Relaxed structures: Zr4InC2S

One point defect at a time was put into Zr4InC2S: C vacancy; S-on-C antisite; S vacancy. The perfect cell has 32 atoms. Its lattice was held, and the atoms relaxed.

A neutral C vacancy in Zr4InC2S (P-6m2), 32-atom cell, relaxed in r2SCAN:
{"group": "P3m1", "cell": {"a": 6.791, "c": 13.595}, "sites": [["C", "1a", 0, 0, 0.7264], ["C", "3d", 0.0005, 0.5002, 0.2735], ["C", "3d", 0.5001, 0.0003, 0.7265], ["In", "1c", "2/3", "1/3", 0.9983], ["In", "3d", 0.1671, 0.3343, 0.0001], ["S", "1b", "1/3", "2/3", 0.4982], ["S", "3d", 0.3327, 0.1663, 0.5], ["Zr", "1b", "1/3", "2/3", 0.1834], ["Zr", "1b", "1/3", "2/3", 0.8161], ["Zr", "1c", "2/3", "1/3", 0.3657], ["Zr", "1c", "2/3", "1/3", 0.6356], ["Zr", "3d", 0.1661, 0.3321, 0.635], ["Zr", "3d", 0.1726, 0.3453, 0.3681], ["Zr", "3d", 0.3329, 0.1664, 0.8164], ["Zr", "3d", 0.3476, 0.1738, 0.1815]]}

A neutral C vacancy in Zr4InC2S (P-6m2), 32-atom cell, relaxed in PBEsol:
{"group": "P3m1", "cell": {"a": 6.715, "c": 13.499}, "sites": [["C", "1a", 0, 0, 0.7268], ["C", "3d", 0.0006, 0.5003, 0.273], ["C", "3d", 0.5001, 0.0002, 0.727], ["In", "1c", "2/3", "1/3", 0.9987], ["In", "3d", 0.1666, 0.3333, 0.0001], ["S", "1b", "1/3", "2/3", 0.4982], ["S", "3d", 0.3326, 0.1663, 0.4999], ["Zr", "1b", "1/3", "2/3", 0.1832], ["Zr", "1b", "1/3", "2/3", 0.8163], ["Zr", "1c", "2/3", "1/3", 0.3671], ["Zr", "1c", "2/3", "1/3", 0.6342], ["Zr", "3d", 0.1662, 0.3324, 0.6337], ["Zr", "3d", 0.1723, 0.3445, 0.3691], ["Zr", "3d", 0.3331, 0.1665, 0.8163], ["Zr", "3d", 0.3464, 0.1732, 0.1817]]}

A neutral S-on-C antisite in Zr4InC2S (P-6m2), 32-atom cell, relaxed in r2SCAN:
{"group": "P3m1", "cell": {"a": 6.791, "c": 13.595}, "sites": [["C", "1a", 0, 0, 0.7273], ["C", "3d", 0.5001, 0.0002, 0.7271], ["C", "3d", 0.5002, 0.0004, 0.273], ["In", "1c", "2/3", "1/3", 0.9946], ["In", "3d", 0.1675, 0.335, 0.999], ["S", "1a", 0, 0, 0.27], ["S", "1b", "1/3", "2/3", 0.504], ["S", "3d", 0.3341, 0.1671, 0.501], ["Zr", "1b", "1/3", "2/3", 0.1829], ["Zr", "1b", "1/3", "2/3", 0.8162], ["Zr", "1c", "2/3", "1/3", 0.3677], ["Zr", "1c", "2/3", "1/3", 0.6349], ["Zr", "3d", 0.1658, 0.3315, 0.6352], ["Zr", "3d", 0.176, 0.3519, 0.3704], ["Zr", "3d", 0.3327, 0.1663, 0.8167], ["Zr", "3d", 0.3557, 0.1778, 0.1784]]}

A neutral S-on-C antisite in Zr4InC2S (P-6m2), 32-atom cell, relaxed in PBEsol:
{"group": "P3m1", "cell": {"a": 6.715, "c": 13.499}, "sites": [["C", "1b", "1/3", "2/3", 0.7278], ["C", "3d", 0.3332, 0.1666, 0.7276], ["C", "3d", 0.3333, 0.1666, 0.2727], ["In", "1a", 0, 0, 0.9944], ["In", "3d", 0.5007, 0.0015, 0.9991], ["S", "1b", "1/3", "2/3", 0.2692], ["S", "1c", "2/3", "1/3", 0.5039], ["S", "3d", 0.1662, 0.3324, 0.5012], ["Zr", "1a", 0, 0, 0.3685], ["Zr", "1a", 0, 0, 0.634], ["Zr", "1c", "2/3", "1/3", 0.1831], ["Zr", "1c", "2/3", "1/3", 0.8162], ["Zr", "3d", 0.0017, 0.5009, 0.6342], ["Zr", "3d", 0.1556, 0.3113, 0.1784], ["Zr", "3d", 0.167, 0.334, 0.8167], ["Zr", "3d", 0.5081, 0.0162, 0.3712]]}

A neutral S vacancy in Zr4InC2S (P-6m2), 32-atom cell, relaxed in r2SCAN:
{"group": "P-6m2", "cell": {"a": 6.791, "c": 13.595}, "sites": [["C", "2i", "2/3", "1/3", 0.2759], ["C", "6n", 0.167, 0.3339, 0.2755], ["In", "1c", "1/3", "2/3", 0], ["In", "3j", 0.3315, 0.1657, 0], ["S", "3k", 0.5001, 0.0002, 0.5], ["Zr", "2g", 0, 0, 0.1865], ["Zr", "2h", "1/3", "2/3", 0.3652], ["Zr", "6n", 0.0001, 0.5, 0.1845], ["Zr", "6n", 0.3346, 0.1673, 0.3658]]}

A neutral S vacancy in Zr4InC2S (P-6m2), 32-atom cell, relaxed in PBEsol:
{"group": "P-6m2", "cell": {"a": 6.715, "c": 13.499}, "sites": [["C", "2i", "2/3", "1/3", 0.2757], ["C", "6n", 0.1668, 0.3336, 0.2751], ["In", "1c", "1/3", "2/3", 0], ["In", "3j", 0.332, 0.166, 0], ["S", "3k", 0.5002, 0.0004, 0.5], ["Zr", "2g", 0, 0, 0.1864], ["Zr", "2h", "1/3", "2/3", 0.3663], ["Zr", "6n", 0.0001, 0.5001, 0.1847], ["Zr", "6n", 0.3346, 0.1673, 0.3668]]}
